Relaxed structures: Ag3CuIn

Films of Ag3CuIn with (100) faces were cut to different thicknesses. Each has the bulk's composition, and bare surfaces. Indices refer to the conventional cell of the ordered crystal (Pnma). The in-plane lattice was held at the bulk's, and all atoms relaxed.

Ag3CuIn (Pnma), relaxed in PBEsol:
{"group": "Pnma", "cell": {"a": 6.732, "b": 3.107, "c": 15.801}, "sites": [["Ag", "4c", 0.0912, 0.25, 0.1452], ["Ag", "4c", 0.1268, 0.25, 0.7356], ["Ag", "4c", 0.1443, 0.25, 0.5473], ["Cu", "4c", 0.1064, 0.25, 0.961], ["In", "4c", 0.1537, 0.25, 0.3606]]}

The (100) surface of Ag3CuIn (Pnma), 3.5 Å film, relaxed in r2SCAN:
10
Lattice="3.1192 0 0 0 15.9623 0 0 0 15.2153" pbc="T T F"
In 2.339 13.874 6.374
Ag 2.339 0.776 6.679
Cu 2.339 7.647 6.808
Ag 2.339 3.575 6.966
Ag 0.78 5.762 7.542
Ag 2.339 10.2 7.673
Ag 0.78 12.388 8.249
Cu 0.78 8.315 8.408
Ag 0.78 15.186 8.537
In 0.78 2.088 8.841

The (100) surface of Ag3CuIn (Pnma), 3.5 Å film, relaxed in PBEsol:
10
Lattice="3.1063 0 0 0 15.7993 0 0 0 15.2153" pbc="T T F"
In 2.33 13.739 6.388
Ag 2.33 0.769 6.692
Cu 2.33 7.582 6.795
Ag 2.33 3.542 6.986
Ag 0.777 5.711 7.54
Ag 2.33 10.088 7.675
Ag 0.777 12.257 8.229
Cu 0.777 8.217 8.42
Ag 0.777 15.03 8.523
In 0.777 2.061 8.827

The (100) surface of Ag3CuIn (Pnma), 7.0 Å film, relaxed in r2SCAN:
20
Lattice="3.1192 0 0 0 15.9623 0 0 0 18.701" pbc="T T F"
In 2.339 13.895 6.25
Ag 2.339 1.458 6.713
Ag 2.339 9.459 6.811
Ag 2.339 4.286 7.26
Ag 0.78 11.767 7.487
Cu 2.339 6.916 7.765
Ag 0.78 15.51 8.09
Cu 0.78 8.519 8.695
In 0.78 2.528 8.97
Ag 0.78 5.474 9.347
Ag 2.339 13.455 9.354
In 2.339 10.509 9.731
Cu 2.339 0.538 10.006
Ag 2.339 7.528 10.611
Cu 0.78 14.897 10.936
Ag 2.339 3.786 11.214
Ag 0.78 12.268 11.441
Ag 0.78 1.478 11.89
Ag 0.78 9.439 11.988
In 0.78 5.913 12.451

The (100) surface of Ag3CuIn (Pnma), 7.0 Å film, relaxed in PBEsol:
20
Lattice="3.1063 0 0 0 15.7993 0 0 0 18.701" pbc="T T F"
In 2.33 13.766 6.305
Ag 2.33 1.41 6.779
Ag 2.33 9.403 6.857
Ag 2.33 4.222 7.271
Ag 0.777 11.672 7.537
Cu 2.33 6.84 7.736
Ag 0.777 15.332 8.132
Cu 0.777 8.426 8.69
In 0.777 2.506 8.975
Ag 0.777 5.418 9.316
Ag 2.33 13.318 9.385
In 2.33 10.406 9.726
Cu 2.33 0.527 10.011
Ag 2.33 7.432 10.569
Cu 0.777 14.74 10.965
Ag 2.33 3.773 11.164
Ag 0.777 12.122 11.43
Ag 0.777 1.503 11.844
Ag 0.777 9.31 11.922
In 0.777 5.866 12.396

The (100) surface of Ag3CuIn (Pnma), 10.5 Å film, relaxed in r2SCAN:
30
Lattice="3.1192 0 0 0 15.9623 0 0 0 22.1867" pbc="T T F"
In 2.339 13.495 6.601
Ag 2.339 10.58 6.819
Ag 2.339 0.332 6.852
Ag 2.339 3.751 6.947
Cu 2.339 7.961 7.148
Ag 0.78 5.97 7.821
Cu 0.78 9.212 8.509
In 0.78 1.99 8.569
Ag 0.78 12.059 8.698
Ag 0.78 14.954 8.931
Ag 2.339 4.363 9.707
Ag 2.339 7.407 9.863
Cu 2.339 0.643 10.406
In 2.339 10.276 10.474
Ag 2.339 13.375 10.744
Ag 0.78 2.587 11.443
In 0.78 5.686 11.713
Cu 0.78 15.319 11.781
Ag 0.78 8.556 12.324
Ag 0.78 11.6 12.479
Ag 2.339 1.009 13.255
Ag 2.339 3.903 13.488
In 2.339 13.972 13.618
Cu 2.339 6.75 13.678
Ag 2.339 9.992 14.366
Cu 0.78 8.001 15.039
Ag 0.78 12.211 15.24
Ag 0.78 15.631 15.335
Ag 0.78 5.382 15.368
In 0.78 2.467 15.586

The (100) surface of Ag3CuIn (Pnma), 10.5 Å film, relaxed in PBEsol:
30
Lattice="3.1063 0 0 0 15.7993 0 0 0 22.1867" pbc="T T F"
In 2.33 13.361 6.713
Ag 2.33 0.342 6.931
Ag 2.33 10.473 6.884
Ag 2.33 3.723 6.988
Cu 2.33 7.854 7.18
Ag 0.777 5.898 7.909
Cu 0.777 9.104 8.541
In 0.777 1.996 8.6
Ag 0.777 11.913 8.75
Ag 0.777 14.804 8.964
Ag 2.33 4.302 9.736
Ag 2.33 7.332 9.888
Cu 2.33 0.648 10.412
In 2.33 10.16 10.494
Ag 2.33 13.237 10.739
Ag 0.777 2.563 11.448
In 0.777 5.639 11.693
Cu 0.777 15.151 11.775
Ag 0.777 8.467 12.299
Ag 0.777 11.498 12.451
Ag 2.33 0.995 13.223
Ag 2.33 3.886 13.437
Cu 2.33 6.696 13.645
In 2.33 13.804 13.587
Ag 2.33 9.902 14.278
Cu 0.777 7.945 15.006
Ag 0.777 12.076 15.199
Ag 0.777 5.327 15.303
Ag 0.777 15.457 15.255
In 0.777 2.438 15.474

The (100) surface of Ag3CuIn (Pnma), 13.9 Å film, relaxed in r2SCAN:
40
Lattice="3.1192 0 0 0 15.9623 0 0 0 25.6724" pbc="T T F"
In 2.339 13.331 6.439
Ag 2.339 0.177 6.708
Ag 2.339 10.411 6.757
Cu 2.339 7.848 7.242
Ag 2.339 3.921 7.307
Ag 0.78 6.037 8.261
In 0.78 1.874 8.436
Cu 0.78 9.136 8.556
Ag 0.78 11.961 8.571
Ag 0.78 14.817 8.724
Ag 2.339 4.42 10.138
Ag 2.339 7.523 10.148
Cu 2.339 0.435 10.232
In 2.339 10.368 10.463
Ag 2.339 13.358 10.597
Ag 0.78 2.282 11.296
Cu 0.78 15.226 11.715
In 0.78 5.944 12.068
Ag 0.78 8.803 12.434
Ag 0.78 11.751 12.492
Ag 2.339 0.822 13.239
Ag 2.339 3.77 13.181
In 2.339 13.925 13.604
Cu 2.339 7.245 13.957
Ag 2.339 10.263 14.376
Ag 0.78 5.377 15.076
In 0.78 2.386 15.21
Cu 0.78 8.416 15.44
Ag 0.78 12.402 15.535
Ag 0.78 15.504 15.525
Ag 2.339 6.836 16.949
Cu 2.339 1.155 17.116
Ag 2.339 3.98 17.102
In 2.339 9.855 17.236
Ag 2.339 14.018 17.411
Ag 0.78 11.902 18.366
Cu 0.78 15.829 18.43
Ag 0.78 2.43 18.916
Ag 0.78 8.158 18.964
In 0.78 5.35 19.234

The (100) surface of Ag3CuIn (Pnma), 13.9 Å film, relaxed in PBEsol:
40
Lattice="3.1063 0 0 0 15.7993 0 0 0 25.6724" pbc="T T F"
In 2.33 13.254 6.595
Ag 2.33 0.274 6.877
Ag 2.33 10.316 6.854
Ag 2.33 3.877 7.304
Cu 2.33 7.736 7.306
Ag 0.777 5.934 8.34
In 0.777 1.938 8.581
Cu 0.777 9.038 8.608
Ag 0.777 11.838 8.641
Ag 0.777 14.699 8.806
Ag 2.33 4.284 10.142
Ag 2.33 7.434 10.167
Cu 2.33 0.435 10.317
In 2.33 10.257 10.499
Ag 2.33 13.224 10.616
Ag 0.777 2.248 11.408
Cu 0.777 15.029 11.776
In 0.777 5.841 12.014
Ag 0.777 8.679 12.395
Ag 0.777 11.657 12.467
Ag 2.33 3.758 13.206
Ag 2.33 0.779 13.277
In 2.33 13.74 13.658
Cu 2.33 7.129 13.897
Ag 2.33 10.147 14.265
Ag 0.777 5.325 15.056
In 0.777 2.358 15.173
Cu 0.777 8.335 15.355
Ag 0.777 12.183 15.531
Ag 0.777 15.334 15.506
Ag 2.33 6.8 16.867
Ag 2.33 3.938 17.032
Cu 2.33 1.139 17.064
In 2.33 9.838 17.092
Ag 2.33 13.834 17.332
Ag 0.777 11.777 18.369
Cu 0.777 15.635 18.366
Ag 0.777 2.416 18.819
Ag 0.777 8.174 18.795
In 0.777 5.354 19.077
